Relaxed structures: W4Ag

Films of W4Ag with (010) faces were cut to different thicknesses. Each has the bulk's composition, and bare surfaces. Indices refer to the conventional cell of the ordered crystal (Fmmm). On the cubic axes of the simpler crystal in which Ag and W aren't told apart, (010) is of the type {110}. The in-plane lattice was held at the bulk's, and all atoms relaxed.

The (010) surface of W4Ag (Fmmm), 4.5 Å film, relaxed in PBE (Quantum ESPRESSO):
10
Lattice="11.6602 0.0004 0 -0.4336 3.1497 0 0 0 15.2349" pbc="T T F"
Ag 0 0 6.315
W 4.621 0.636 6.577
W 6.606 2.514 6.577
W 9.039 1.244 6.669
W 2.188 1.906 6.669
W 2.405 0.331 8.566
W 8.822 2.819 8.566
W 6.823 0.939 8.658
W 4.404 2.211 8.658
Ag -0.217 1.575 8.92

The (010) surface of W4Ag (Fmmm), 6.7 Å film, relaxed in PBE (Quantum ESPRESSO):
15
Lattice="11.6602 0.0004 0 -0.4336 3.1497 0 0 0 17.4698" pbc="T T F"
Ag 0 0 6.347
W 4.6 0.633 6.544
W 6.626 2.517 6.544
W 8.926 1.229 6.618
W 2.301 1.921 6.618
W 2.388 0.329 8.735
W 6.827 0.94 8.735
Ag -0.217 1.575 8.735
W 4.4 2.21 8.735
W 8.839 2.821 8.735
W 4.6 0.633 10.926
W 8.926 1.229 10.852
W 2.301 1.921 10.852
W 6.626 2.517 10.926
Ag 0 0 11.123

The (010) surface of W4Ag (Fmmm), 8.9 Å film, relaxed in PBE (Quantum ESPRESSO):
20
Lattice="11.6602 0.0004 0 -0.4336 3.1497 0 0 0 19.7046" pbc="T T F"
Ag 0 0 6.261
W 4.632 0.638 6.544
W 6.595 2.512 6.544
W 8.999 1.239 6.67
W 2.228 1.911 6.67
W 2.397 0.33 8.674
W 6.836 0.941 8.73
Ag -0.217 1.575 8.711
W 4.39 2.209 8.73
W 8.83 2.82 8.674
Ag 0 0 10.993
W 4.607 0.634 10.975
W 9.046 1.245 11.03
W 2.18 1.905 11.03
W 6.62 2.516 10.975
W 2.445 0.337 13.035
W 8.782 2.814 13.035
W 6.812 0.938 13.161
W 4.415 2.212 13.161
Ag -0.217 1.575 13.444
